Relaxed structures: MgGeN2

Films of MgGeN2 with (100) faces were cut to different thicknesses. Each has the bulk's composition, and bare surfaces. Indices refer to the conventional cell of the ordered crystal (Pna21). The in-plane lattice was held at the bulk's, and all atoms relaxed.

The (100) surface of MgGeN2 (Pna21), 5.6 Å film, relaxed in PBE (Quantum ESPRESSO):
16
Lattice="6.6665 0 0 0 5.2277 0 0 0 16.8902" pbc="T T F"
N 5.733 0.517 6.546
Mg 5.819 2.511 6.679
N 2.597 0.74 6.802
Ge 2.518 2.499 7.058
Ge 4.218 0.011 7.325
N 4.072 3.352 7.354
Mg 0.805 5.211 7.353
N 0.905 3.141 7.563
N 4.238 0.527 9.327
N 0.738 0.738 9.536
Mg 4.138 2.598 9.537
Ge 0.885 2.625 9.565
Ge 5.851 5.113 9.832
N 5.93 3.354 10.088
Mg 2.486 5.125 10.211
N 2.4 3.131 10.344

The (100) surface of MgGeN2 (Pna21), 8.3 Å film, relaxed in PBE (Quantum ESPRESSO):
24
Lattice="6.6665 0 0 0 5.2277 0 0 0 19.6666" pbc="T T F"
N 5.748 0.516 6.5
Mg 5.839 2.514 6.626
N 2.614 0.719 6.851
Ge 2.553 2.479 7.035
Mg 0.779 0.006 7.427
Ge 4.278 0.028 7.396
N 4.097 3.346 7.376
N 0.938 3.144 7.593
N 4.281 0.487 9.314
Mg 4.189 2.605 9.444
N 0.708 0.708 9.482
Ge 0.827 2.582 9.467
N 5.959 3.322 10.185
Mg 2.478 5.219 10.223
Ge 5.84 5.195 10.2
N 2.385 3.1 10.353
N 5.729 0.53 12.074
Mg 5.887 2.62 12.24
N 2.569 0.732 12.29
Ge 2.388 2.642 12.271
Ge 4.114 5.092 12.632
N 4.053 3.333 12.815
Mg 0.828 5.128 13.04
N 0.919 3.13 13.166

The (100) surface of MgGeN2 (Pna21), 11.1 Å film, relaxed in PBE (Quantum ESPRESSO):
32
Lattice="6.6665 0 0 0 5.2277 0 0 0 22.443" pbc="T T F"
N 5.746 0.513 6.497
Mg 5.832 2.513 6.618
N 2.6 0.715 6.842
Ge 2.54 2.474 7.023
Ge 4.272 0.031 7.391
N 4.084 3.345 7.367
Mg 0.768 0.007 7.453
N 0.93 3.14 7.606
N 4.269 0.488 9.295
Mg 4.178 2.606 9.415
N 0.697 0.698 9.508
Ge 0.804 2.566 9.467
N 5.942 3.32 10.193
Ge 5.803 5.207 10.24
Mg 2.499 0.002 10.263
N 2.366 3.113 10.369
N 5.7 0.499 12.074
Ge 2.469 2.593 12.203
Mg 5.832 2.616 12.18
N 2.609 0.706 12.25
N 4.031 3.312 12.935
Mg 0.845 5.22 13.028
Ge 4.137 5.18 12.976
N 0.935 3.102 13.148
N 4.264 0.527 14.837
Mg 4.101 2.621 14.99
N 0.751 0.731 15.076
Ge 0.939 2.645 15.052
Ge 5.873 5.088 15.42
N 5.934 3.329 15.601
Mg 2.499 5.126 15.825
N 2.413 3.127 15.946

The (100) surface of MgGeN2 (Pna21), 13.9 Å film, relaxed in PBE (Quantum ESPRESSO):
40
Lattice="6.6665 0 0 0 5.2277 0 0 0 25.2195" pbc="T T F"
N 5.758 0.512 6.502
Mg 5.845 2.512 6.62
N 2.611 0.714 6.833
Ge 2.552 2.472 7.018
Ge 4.281 0.03 7.391
N 4.095 3.343 7.367
Mg 0.782 0.006 7.455
N 0.945 3.139 7.607
N 4.274 0.486 9.293
Mg 4.188 2.606 9.411
N 0.712 0.696 9.508
Ge 0.817 2.563 9.466
N 5.955 3.321 10.187
Ge 5.811 5.21 10.237
Mg 2.51 0.002 10.286
N 2.377 3.111 10.379
N 5.71 0.503 12.061
Ge 2.495 2.578 12.203
Mg 5.844 2.616 12.16
N 2.62 0.697 12.275
N 4.047 3.311 12.944
Ge 4.171 5.191 13.016
Mg 0.823 0.002 13.06
N 0.957 3.116 13.159
N 4.29 0.497 14.84
Mg 4.156 2.616 14.933
N 0.712 0.707 15.032
Ge 0.855 2.596 14.983
N 5.954 3.31 15.712
Mg 2.479 5.22 15.808
Ge 5.849 5.177 15.754
N 2.393 3.1 15.926
N 5.722 0.525 17.612
Ge 2.386 2.644 17.829
Mg 5.884 2.62 17.765
N 2.571 0.73 17.853
Ge 4.114 5.085 18.201
N 4.055 3.327 18.387
Mg 0.822 5.126 18.6
N 0.908 3.126 18.718
